Relaxed structures: Ag4InBi

In Ag4InBi, one In atom in 4 was replaced by Sn or Pb. All runs used one cell of 24 atoms, in which the atoms and the lattice relaxed.

Ag4InBi (F-43m), relaxed in mBEEF (VASP):
{"group": "F-43m", "cell": {"a": 7.945}, "sites": [["Ag", "16e", 0.1251, 0.1251, 0.6251], ["Bi", "4c", 0.25, 0.25, 0.25], ["In", "4a", 0, 0, 0]]}

Sn substituting for In in Ag4InBi (F-43m), 1 in 4, relaxed in r2SCAN (VASP):
{"group": "P-43m", "cell": {"a": 7.955}, "sites": [["Ag", "4e", 0.3751, 0.3751, 0.6249], ["Ag", "12i", 0.1258, 0.1258, 0.6238], ["Bi", "4e", 0.2481, 0.2481, 0.2481], ["In", "3c", 0, 0.5, 0.5], ["Sn", "1a", 0, 0, 0]]}

Sn substituting for In in Ag4InBi (F-43m), 1 in 4, relaxed in PBEsol (VASP):
{"group": "P-43m", "cell": {"a": 7.85}, "sites": [["Ag", "4e", 0.3749, 0.3749, 0.6251], ["Ag", "12i", 0.1255, 0.1255, 0.6241], ["Bi", "4e", 0.2493, 0.2493, 0.2493], ["In", "3c", 0, 0.5, 0.5], ["Sn", "1a", 0, 0, 0]]}

Sn substituting for In in Ag4InBi (F-43m), 1 in 4, relaxed in mBEEF (VASP):
{"group": "P-43m", "cell": {"a": 7.938}, "sites": [["Ag", "4e", 0.375, 0.375, 0.625], ["Ag", "12i", 0.1255, 0.1255, 0.6242], ["Bi", "4e", 0.2473, 0.2473, 0.2473], ["In", "3c", 0, 0.5, 0.5], ["Sn", "1a", 0, 0, 0]]}

Pb substituting for In in Ag4InBi (F-43m), 1 in 4, relaxed in r2SCAN (VASP):
{"group": "P-43m", "cell": {"a": 7.972}, "sites": [["Ag", "4e", 0.375, 0.375, 0.625], ["Ag", "12i", 0.1263, 0.1263, 0.6228], ["Bi", "4e", 0.2513, 0.2513, 0.2513], ["In", "3c", 0, 0.5, 0.5], ["Pb", "1a", 0, 0, 0]]}

Pb substituting for In in Ag4InBi (F-43m), 1 in 4, relaxed in PBEsol (VASP):
{"group": "P-43m", "cell": {"a": 7.864}, "sites": [["Ag", "4e", 0.375, 0.375, 0.625], ["Ag", "12i", 0.1262, 0.1262, 0.6227], ["Bi", "4e", 0.2509, 0.2509, 0.2509], ["In", "3c", 0, 0.5, 0.5], ["Pb", "1a", 0, 0, 0]]}

Pb substituting for In in Ag4InBi (F-43m), 1 in 4, relaxed in mBEEF (VASP):
{"group": "P-43m", "cell": {"a": 7.957}, "sites": [["Ag", "4e", 0.3748, 0.3748, 0.6252], ["Ag", "12i", 0.1257, 0.1257, 0.6235], ["Bi", "4e", 0.2523, 0.2523, 0.2523], ["In", "3c", 0, 0.5, 0.5], ["Pb", "1a", 0, 0, 0]]}
